Tetragonal Cd4STe3 from first principles

Cd4STe3 was derived from Zn4STe3 (I-42m; itself made from ZnTe by substitution) by replacing Zn by Cd.

Method
We optimised the atoms and lattice with plane-wave r2SCAN in our DFT code, keeping the symmetry. For comparison we relaxed it with the hybrid HSE06 (our DFT code), PBEsol (our DFT code) and r2SCAN+D4+SOC (our DFT code).

Computing times, on virtual CPUs of a shared AMD EPYC server
Method | k-points | One run
r2SCAN (our DFT code) | 6×6×6 | 2.1 min on 1 CPU
PBEsol (our DFT code) | 6×6×6 | 80 s on 1 CPU
rMS-RPBEl (VASP) | 6×6×6 | not given
r2SCAN+D4+SOC (our DFT code) | 6×6×6 | 3.1 min on 2 CPUs
HSE06 (our DFT code) | 3×3×3 | 75 s on 2 CPUs
HSEsol+SOC (our DFT code) | 3×3×3 | 3.7 min on 6 CPUs
One run is the wall time to compute the 8-atom cell from scratch, at fixed geometry with those k-points, plus any analysis of its bands, orbitals and charges, which differs between methods. Semilocal runs correct the energies, forces and stresses of HSE06 (our DFT code) and HSEsol+SOC (our DFT code) for a coarse k-mesh, and a single run's time leaves them out.

The formation energy's elemental references include the S8 molecule. The HSE06 k-mesh is coarse, which can put its gap about 0.05 eV off.

Structure
Tetragonal, I-42m (No. 121), with a = 6.391 Å, c = 12.736 Å
S 2b (0, 0, 1/2)
Cd 8i (0.268, 0.268, 0.1177)
Te 2a (0, 0, 0), 4d (0, 1/2, 1/4)

Cd has 1 S at 2.57 and 3 Te at 2.82 to 2.85 Å.

Properties
Band gap (eV): r2SCAN gives 1.12, HSE06 gives 1.50, PBEsol gives 0.62, r2SCAN+D4+SOC gives 0.96
Formation energy (eV/atom): r2SCAN gives −0.614, HSE06 gives −0.628, PBEsol gives −0.432, r2SCAN+D4+SOC gives −0.598
Volume per atom (Å³): r2SCAN gives 32.51, HSE06 gives 32.60, PBEsol gives 31.53, r2SCAN+D4+SOC gives 32.09
Bulk modulus (GPa): HSE06 gives 44, PBEsol gives 45
Harmonic-mean electron mass (m_e): r2SCAN gives 0.101, HSE06 gives 0.111, PBEsol gives 0.062, r2SCAN+D4+SOC gives 0.098
Harmonic-mean hole mass (m_e): r2SCAN gives 0.30, HSE06 gives 0.25, PBEsol gives 0.16, r2SCAN+D4+SOC gives 0.20

In r2SCAN the gap is direct; the valence edge is mainly Te p; the conduction edge is mainly Cd s and Te s.

Stability
At 0 K, r2SCAN finds no imaginary vibration at the zone centre.